Relaxed structures: Sr2MnO4

In Sr2MnO4, every Mn atom was replaced by V or Cr. Each began in the structure of Sr2MnO4, and the atoms and the lattice relaxed within its symmetry.

Sr2MnO4 (I4/mmm), spin-polarized, relaxed in vdW-DF (SIESTA):
{"group": "I4/mmm", "cell": {"a": 3.854, "c": 12.807}, "sites": [["Mn", "2a", 0, 0, 0], ["O", "4c", 0, 0.5, 0], ["O", "4e", 0, 0, 0.156], ["Sr", "4e", 0, 0, 0.3557]]}

Sr2CrO4 (I4/mmm), spin-polarized, not the ground state, relaxed in PBEsol (VASP):
{"group": "I4/mmm", "cell": {"a": 3.759, "c": 12.529}, "sites": [["Cr", "2a", 0, 0, 0], ["O", "4c", 0, 0.5, 0], ["O", "4e", 0, 0, 0.1569], ["Sr", "4e", 0, 0, 0.3548]]}

Sr2CrO4 (I4/mmm), spin-polarized, not the ground state, relaxed in vdW-DF (SIESTA):
{"group": "I4/mmm", "cell": {"a": 3.86, "c": 12.828}, "sites": [["Cr", "2a", 0, 0, 0], ["O", "4c", 0, 0.5, 0], ["O", "4e", 0, 0, 0.1563], ["Sr", "4e", 0, 0, 0.3556]]}
